Tetragonal YScV2O8 from first principles

YScV2O8 was derived from ScVO4 (I41/a) by replacing 50% of the Sc by Y in an ordered pattern.

Structure relaxed by r2SCAN in our DFT code. Also run on that structure: the hybrid HSE06 (our DFT code). Relaxed separately: PBEsol (VASP).

Computing times, on virtual CPUs of a shared AMD EPYC server
Method | k-points | One run
r2SCAN (our DFT code) | 5×5×5 | 34 s on 1 CPU
PBEsol (VASP) | 5×5×5 | not given
r2SCAN+D3(BJ) (our DFT code) | 5×5×5 | 20 s on 1 CPU
OFR2 (VASP) | 5×5×5 | not given
HSE06 (our DFT code) | 3×3×3 | 33 s on 1 CPU
DD-RSH-CAM (VASP) | 3×3×3 | not given
HSE06+BSE (VASP) | 5×5×5 | not given
One run is the wall time to compute the 12-atom cell from scratch, at fixed geometry with those k-points, plus any analysis of its bands, orbitals and charges, which differs between methods. One run of DD-RSH-CAM (VASP) leaves out the run for its permittivity. The time of a method with +BSE in its name includes its semilocal bands and screening, but not the run whose gap it borrows.

The crystal is tetragonal (I-4). Its primitive cell in extended XYZ format, in Å:
12
Lattice="-4.9414 0 0 0 4.9414 0 2.4707 -2.4707 -5.4572" pbc="T T T"
O -1.678 3.744 -0.853
O -0.717 1.202 -1.809
O -1.268 3.188 -3.648
O 1.273 -0.793 -4.604
O -3.263 1.197 -0.853
O 0.717 3.739 -1.809
O 1.268 1.753 -3.648
O -1.273 0.793 -4.604
Y -2.471 0 -2.729
Sc 0 0 0
V 0 2.471 -2.729
V -2.471 2.471 0

Y has 8 O at 2.32 to 2.36 Å; Sc has 8 O at 2.23 to 2.29 Å; V has 4 O at 1.72 to 1.73 Å.

Property | r2SCAN | HSE06 | PBEsol
Band gap (eV) | 2.86 | 4.05 | 2.43
Formation energy (eV/atom) | −3.186 | n/a | −3.017
Volume per atom (Å³) | 11.10 | n/a | 10.97
Mean static permittivity | 20.8 | n/a | 21.3
Bulk modulus (GPa) | n/a | n/a | 161
Harmonic-mean electron mass (m_e) | 2.147 | n/a | 2.084

In r2SCAN the gap is indirect; the valence edge is mainly O p; the conduction edge is mainly V d. The hybrid DD-RSH-CAM in the program VASP disagrees on the band gap, giving 5.33 eV. Excitons were added by the Bethe-Salpeter equation (HSE06+BSE, in VASP), on r2SCAN bands moved rigidly to the gap of HSE06. In tests, such excitons' binding energies lay 10 to 90% above those of published calculations. The ions are held still. In a polar crystal their screening weakens the real binding, at times severalfold if it is well under 1 eV. The equation's k-mesh and limited bands can put its refractive index 5% off, or 10% near the absorption edge. HSE06's gap is often 1 to 3 eV too narrow in a wide-gap crystal, and about 1 eV in a thin film, which puts the excitons too low by as much, and an index up to 15% too high. In HSE06+BSE, the lowest direct exciton's binding energy is 1.08 eV, the lowest bright exciton's energy is 3.47 eV and the mean refractive index at 589 nm is 2.33. The binding energy counts from the smallest direct gap, and that exciton is dark or weak.

At 0 K, r2SCAN finds no imaginary vibration at the zone centre. Its r2SCAN energy of mixing from ScVO4 and YVO4 in the I41/a structure is +13 meV/atom.